Relaxed structures: YPO4

The outermost plane of O on both faces of a (100) film of YPO4 was replaced by S or Se. The film has 36 atoms in its cell. They relaxed, at the in-plane lattice that an earlier step gave it.

A (100) film of YPO4, about 10 Å thick, relaxed in PBEsol (VASP):
36
Lattice="6.8797 0 0 0 5.9953 0 0 0 22.3015" pbc="T T F"
O 3.44 4.989 6.514
O 0 5.502 6.514
P 3.44 0.02 7.634
O 2.248 1.033 7.613
O 4.632 1.033 7.613
O 1.192 3.464 7.613
O 5.688 3.464 7.613
P 0 4.477 7.634
Y 0 1.408 7.761
Y 3.44 3.089 7.761
O 3.44 5.127 8.934
O 0 5.365 8.934
O 0 1.995 9.942
O 3.44 2.501 9.942
O 2.226 0.568 11.151
O 4.653 0.568 11.151
P 3.44 1.529 11.151
P 0 2.968 11.151
O 1.214 3.929 11.151
O 5.666 3.929 11.151
Y 3.44 4.543 11.151
Y 0 5.949 11.151
O 0 1.995 12.359
O 3.44 2.501 12.359
O 3.44 5.127 13.367
O 0 5.365 13.367
Y 0 1.408 14.54
Y 3.44 3.089 14.54
P 3.44 0.02 14.667
O 2.248 1.033 14.688
O 4.632 1.033 14.688
O 1.192 3.464 14.688
O 5.688 3.464 14.688
P 0 4.477 14.667
O 3.44 4.989 15.788
O 0 5.502 15.788

A (100) film of YPO4, about 10 Å thick, relaxed in LDA (SIESTA):
36
Lattice="6.8797 0 0 0 5.9953 0 0 0 22.3015" pbc="T T F"
O 3.44 4.99 6.581
O 0 5.502 6.581
P 3.44 0.027 7.695
O 2.245 1.041 7.678
O 4.635 1.041 7.678
O 1.195 3.456 7.678
O 5.685 3.456 7.678
P 0 4.469 7.695
Y 0 1.4 7.809
Y 3.44 3.096 7.809
O 3.44 5.126 8.99
O 0 5.366 8.99
O 0 1.994 9.947
O 3.44 2.502 9.947
O 2.221 0.564 11.151
O 4.658 0.564 11.151
P 3.44 1.52 11.151
P 0 2.977 11.151
O 1.218 3.933 11.151
O 5.661 3.933 11.151
Y 3.44 4.536 11.151
Y 0 5.956 11.151
O 0 1.994 12.354
O 3.44 2.502 12.354
O 3.44 5.126 13.311
O 0 5.366 13.311
Y 0 1.4 14.493
Y 3.44 3.096 14.493
P 3.44 0.027 14.606
O 2.245 1.041 14.624
O 4.635 1.041 14.624
O 1.195 3.456 14.624
O 5.685 3.456 14.624
P 0 4.469 14.606
O 3.44 4.99 15.721
O 0 5.502 15.721

A (100) film of YPO4, about 10 Å thick, with S for the outermost O, relaxed in PBEsol (VASP):
36
Lattice="6.8797 0 0 0 5.9953 0 0 0 22.255" pbc="T T F"
S 3.44 5.001 5.894
S 0 5.491 5.894
P 3.44 0.043 7.578
P 0 4.454 7.578
O 2.244 1.051 7.68
O 4.636 1.051 7.68
Y 0 1.467 7.748
Y 3.44 3.03 7.748
O 1.196 3.445 7.68
O 5.684 3.445 7.68
O 3.44 5.067 8.817
O 0 5.425 8.817
O 0 1.996 9.934
O 3.44 2.501 9.934
O 2.233 0.546 11.128
O 4.647 0.546 11.128
P 3.44 1.519 11.128
P 0 2.977 11.128
O 1.207 3.951 11.128
O 5.673 3.951 11.128
Y 3.44 4.529 11.128
Y 0 5.963 11.128
O 0 1.996 12.321
O 3.44 2.501 12.321
O 3.44 5.067 13.438
O 0 5.425 13.438
Y 0 1.467 14.507
Y 3.44 3.03 14.507
O 2.244 1.051 14.575
O 4.636 1.051 14.575
O 1.196 3.445 14.575
O 5.684 3.445 14.575
P 3.44 0.043 14.677
P 0 4.454 14.677
S 3.44 5.001 16.361
S 0 5.491 16.361

A (100) film of YPO4, about 10 Å thick, with S for the outermost O, relaxed in LDA (SIESTA):
36
Lattice="6.8797 0 0 0 5.9953 0 0 0 22.255" pbc="T T F"
S 3.44 5.002 5.963
S 0 5.489 5.963
P 3.44 0.052 7.649
P 0 4.444 7.649
O 2.241 1.062 7.758
O 4.639 1.062 7.758
Y 0 1.464 7.798
Y 3.44 3.033 7.798
O 1.199 3.435 7.758
O 5.68 3.435 7.758
O 3.44 5.06 8.879
O 0 5.431 8.879
O 0 1.991 9.941
O 3.44 2.505 9.941
O 2.229 0.543 11.128
O 4.651 0.543 11.128
P 3.44 1.512 11.128
P 0 2.984 11.128
O 1.211 3.954 11.128
O 5.669 3.954 11.128
Y 3.44 4.526 11.128
Y 0 5.966 11.128
O 0 1.991 12.314
O 3.44 2.505 12.314
O 3.44 5.06 13.376
O 0 5.431 13.376
O 2.241 1.062 14.497
O 4.639 1.062 14.497
Y 0 1.464 14.457
Y 3.44 3.033 14.457
O 1.199 3.435 14.497
O 5.68 3.435 14.497
P 3.44 0.052 14.606
P 0 4.444 14.606
S 3.44 5.002 16.292
S 0 5.489 16.292

A (100) film of YPO4, about 10 Å thick, with Se for the outermost O, relaxed in PBEsol (VASP):
36
Lattice="6.8797 0 0 0 5.9953 0 0 0 22.255" pbc="T T F"
Se 3.44 4.965 5.72
Se 0 5.526 5.72
P 3.44 0.043 7.573
P 0 4.454 7.573
O 2.242 1.047 7.691
O 4.637 1.047 7.691
Y 0 1.478 7.742
Y 3.44 3.018 7.742
O 1.197 3.45 7.691
O 5.682 3.45 7.691
O 3.44 5.053 8.8
O 0 5.438 8.8
O 0 1.999 9.935
O 3.44 2.498 9.935
O 2.234 0.541 11.128
O 4.646 0.541 11.128
P 3.44 1.516 11.128
P 0 2.981 11.128
O 1.206 3.956 11.128
O 5.674 3.956 11.128
Y 3.44 4.523 11.128
Y 0 5.969 11.128
O 0 1.999 12.32
O 3.44 2.498 12.32
O 3.44 5.053 13.455
O 0 5.438 13.455
Y 0 1.478 14.513
Y 3.44 3.018 14.513
O 2.242 1.047 14.564
O 4.637 1.047 14.564
O 1.197 3.45 14.564
O 5.682 3.45 14.564
P 3.44 0.043 14.682
P 0 4.454 14.682
Se 3.44 4.965 16.535
Se 0 5.526 16.535

A (100) film of YPO4, about 10 Å thick, with Se for the outermost O, relaxed in LDA (SIESTA):
36
Lattice="6.8797 0 0 0 5.9953 0 0 0 22.255" pbc="T T F"
Se 3.44 4.972 5.795
Se 0 5.52 5.795
P 3.44 0.053 7.65
P 0 4.444 7.65
O 2.239 1.057 7.773
O 4.641 1.057 7.773
Y 0 1.477 7.794
Y 3.44 3.019 7.794
O 1.201 3.44 7.773
O 5.678 3.44 7.773
O 3.44 5.045 8.864
O 0 5.447 8.864
O 0 1.994 9.943
O 3.44 2.502 9.943
O 2.23 0.538 11.128
O 4.65 0.538 11.128
P 3.44 1.509 11.128
P 0 2.987 11.128
O 1.21 3.959 11.128
O 5.67 3.959 11.128
Y 3.44 4.52 11.128
Y 0 5.972 11.128
O 0 1.994 12.312
O 3.44 2.502 12.312
O 3.44 5.045 13.391
O 0 5.447 13.391
O 2.239 1.057 14.482
O 4.641 1.057 14.482
Y 0 1.477 14.461
Y 3.44 3.019 14.461
O 1.201 3.44 14.482
O 5.678 3.44 14.482
P 3.44 0.053 14.606
P 0 4.444 14.606
Se 3.44 4.972 16.46
Se 0 5.52 16.46
